Relaxed structures: ZnCdSSe

Hydrostatic pressure was applied to ZnCdSSe. The atoms and the lattice relaxed at each pressure.

ZnCdSSe (Cm), relaxed in r2SCAN+D3(BJ)-ATM (our DFT code):
{"group": "Cm", "cell": {"a": 15.063, "b": 4.03, "c": 7.06, "beta": 117.75}, "sites": [["Cd", "2a", 0.0058, 0, 0.6776], ["Cd", "2a", 0.2511, 0, 0.592], ["S", "2a", 0.1958, 0, 0.8797], ["S", "2a", 0.4402, 0, 0.7877], ["Se", "2a", 0.1794, 0.5, 0.3278], ["Se", "2a", 0.4346, 0.5, 0.2569], ["Zn", "2a", 0.2496, 0.5, 0.077], ["Zn", "2a", 0.4953, 0, 0.153]]}

ZnCdSSe (Cm), relaxed in vdW-DF (SIESTA):
{"group": "Cm", "cell": {"a": 15.673, "b": 4.202, "c": 7.331, "beta": 117.8}, "sites": [["Cd", "2a", 0.0057, 0, 0.6799], ["Cd", "2a", 0.2516, 0, 0.5925], ["S", "2a", 0.1947, 0, 0.8762], ["S", "2a", 0.4401, 0, 0.7853], ["Se", "2a", 0.1805, 0.5, 0.3315], ["Se", "2a", 0.4349, 0.5, 0.2588], ["Zn", "2a", 0.2493, 0.5, 0.076], ["Zn", "2a", 0.4951, 0, 0.1516]]}

ZnCdSSe (Cm), at 0.5 GPa, relaxed in r2SCAN (our DFT code):
{"group": "Cm", "cell": {"a": 15.083, "b": 4.037, "c": 7.07, "beta": 117.76}, "sites": [["Cd", "2a", 0.0058, 0, 0.6777], ["Cd", "2a", 0.2511, 0, 0.5919], ["S", "2a", 0.1958, 0, 0.8797], ["S", "2a", 0.4402, 0, 0.7877], ["Se", "2a", 0.1794, 0.5, 0.3279], ["Se", "2a", 0.4346, 0.5, 0.2569], ["Zn", "2a", 0.2496, 0.5, 0.077], ["Zn", "2a", 0.4953, 0, 0.1529]]}

ZnCdSSe (Cm), at 0.5 GPa, relaxed in PBEsol (our DFT code):
{"group": "Cm", "cell": {"a": 14.976, "b": 4.008, "c": 7.013, "beta": 117.78}, "sites": [["Cd", "2a", 0.0058, 0, 0.678], ["Cd", "2a", 0.2512, 0, 0.5924], ["S", "2a", 0.1956, 0, 0.8791], ["S", "2a", 0.4401, 0, 0.787], ["Se", "2a", 0.1795, 0.5, 0.3283], ["Se", "2a", 0.4346, 0.5, 0.2573], ["Zn", "2a", 0.2495, 0.5, 0.0765], ["Zn", "2a", 0.4953, 0, 0.1531]]}

ZnCdSSe (Cm), at 0.5 GPa, relaxed in vdW-DF (SIESTA):
{"group": "Cm", "cell": {"a": 15.619, "b": 4.184, "c": 7.31, "beta": 117.81}, "sites": [["Cd", "2a", 0.0054, 0, 0.6793], ["Cd", "2a", 0.2517, 0, 0.5928], ["S", "2a", 0.1946, 0, 0.8759], ["S", "2a", 0.4402, 0, 0.7861], ["Se", "2a", 0.1806, 0.5, 0.3312], ["Se", "2a", 0.4348, 0.5, 0.2589], ["Zn", "2a", 0.249, 0.5, 0.0751], ["Zn", "2a", 0.4954, 0, 0.1525]]}

ZnCdSSe (Cm), at 1 GPa, relaxed in r2SCAN (our DFT code):
{"group": "Cm", "cell": {"a": 15.046, "b": 4.025, "c": 7.052, "beta": 117.74}, "sites": [["Cd", "2a", 0.0059, 0, 0.6776], ["Cd", "2a", 0.2511, 0, 0.5919], ["S", "2a", 0.1959, 0, 0.8798], ["S", "2a", 0.4402, 0, 0.7877], ["Se", "2a", 0.1793, 0.5, 0.3277], ["Se", "2a", 0.4345, 0.5, 0.257], ["Zn", "2a", 0.2496, 0.5, 0.077], ["Zn", "2a", 0.4952, 0, 0.153]]}

ZnCdSSe (Cm), at 1 GPa, relaxed in PBEsol (our DFT code):
{"group": "Cm", "cell": {"a": 14.939, "b": 3.997, "c": 6.995, "beta": 117.76}, "sites": [["Cd", "2a", 0.0059, 0, 0.6779], ["Cd", "2a", 0.2513, 0, 0.5924], ["S", "2a", 0.1957, 0, 0.8792], ["S", "2a", 0.4401, 0, 0.787], ["Se", "2a", 0.1794, 0.5, 0.3281], ["Se", "2a", 0.4346, 0.5, 0.2574], ["Zn", "2a", 0.2495, 0.5, 0.0765], ["Zn", "2a", 0.4952, 0, 0.1532]]}

ZnCdSSe (Cm), at 1 GPa, relaxed in MS-PBEl (VASP):
{"group": "Cm", "cell": {"a": 15.162, "b": 4.056, "c": 7.1, "beta": 117.88}, "sites": [["Cd", "2a", 0.0056, 0, 0.675], ["Cd", "2a", 0.2509, 0, 0.5933], ["S", "2a", 0.1957, 0, 0.8808], ["S", "2a", 0.4402, 0, 0.7859], ["Se", "2a", 0.1795, 0.5, 0.3301], ["Se", "2a", 0.4347, 0.5, 0.2552], ["Zn", "2a", 0.2495, 0.5, 0.0801], ["Zn", "2a", 0.4955, 0, 0.1514]]}

ZnCdSSe (Cm), at 1 GPa, relaxed in vdW-DF (SIESTA):
{"group": "Cm", "cell": {"a": 15.567, "b": 4.169, "c": 7.289, "beta": 117.82}, "sites": [["Cd", "2a", 0.0054, 0, 0.6791], ["Cd", "2a", 0.2517, 0, 0.5929], ["S", "2a", 0.1946, 0, 0.876], ["S", "2a", 0.4402, 0, 0.7861], ["Se", "2a", 0.1806, 0.5, 0.331], ["Se", "2a", 0.4348, 0.5, 0.2589], ["Zn", "2a", 0.249, 0.5, 0.0752], ["Zn", "2a", 0.4954, 0, 0.1525]]}

ZnCdSSe (Cm), at 1.5 GPa, relaxed in r2SCAN (our DFT code):
{"group": "Cm", "cell": {"a": 15.011, "b": 4.014, "c": 7.035, "beta": 117.72}, "sites": [["Cd", "2a", 0.006, 0, 0.6776], ["Cd", "2a", 0.2512, 0, 0.5919], ["S", "2a", 0.196, 0, 0.8799], ["S", "2a", 0.4402, 0, 0.7877], ["Se", "2a", 0.1791, 0.5, 0.3275], ["Se", "2a", 0.4345, 0.5, 0.257], ["Zn", "2a", 0.2496, 0.5, 0.077], ["Zn", "2a", 0.4952, 0, 0.1531]]}

ZnCdSSe (Cm), at 1.5 GPa, relaxed in PBEsol (our DFT code):
{"group": "Cm", "cell": {"a": 14.904, "b": 3.986, "c": 6.978, "beta": 117.75}, "sites": [["Cd", "2a", 0.006, 0, 0.6779], ["Cd", "2a", 0.2513, 0, 0.5924], ["S", "2a", 0.1957, 0, 0.8793], ["S", "2a", 0.4401, 0, 0.787], ["Se", "2a", 0.1793, 0.5, 0.3279], ["Se", "2a", 0.4345, 0.5, 0.2575], ["Zn", "2a", 0.2495, 0.5, 0.0765], ["Zn", "2a", 0.4952, 0, 0.1532]]}

ZnCdSSe (Cm), at 1.5 GPa, relaxed in r2SCAN+D3(BJ)-ATM (our DFT code):
{"group": "Cm", "cell": {"a": 14.956, "b": 3.997, "c": 7.008, "beta": 117.69}, "sites": [["Cd", "2a", 0.0062, 0, 0.6774], ["Cd", "2a", 0.2513, 0, 0.5919], ["S", "2a", 0.196, 0, 0.8799], ["S", "2a", 0.4402, 0, 0.7878], ["Se", "2a", 0.179, 0.5, 0.3273], ["Se", "2a", 0.4343, 0.5, 0.2571], ["Zn", "2a", 0.2496, 0.5, 0.077], ["Zn", "2a", 0.4951, 0, 0.1532]]}

ZnCdSSe (Cm), at 1.5 GPa, relaxed in vdW-DF (SIESTA):
{"group": "Cm", "cell": {"a": 15.52, "b": 4.157, "c": 7.263, "beta": 117.79}, "sites": [["Cd", "2a", 0.0056, 0, 0.6786], ["Cd", "2a", 0.2518, 0, 0.5933], ["S", "2a", 0.1948, 0, 0.8767], ["S", "2a", 0.4402, 0, 0.7854], ["Se", "2a", 0.1803, 0.5, 0.3313], ["Se", "2a", 0.4347, 0.5, 0.2584], ["Zn", "2a", 0.249, 0.5, 0.0761], ["Zn", "2a", 0.4953, 0, 0.1519]]}
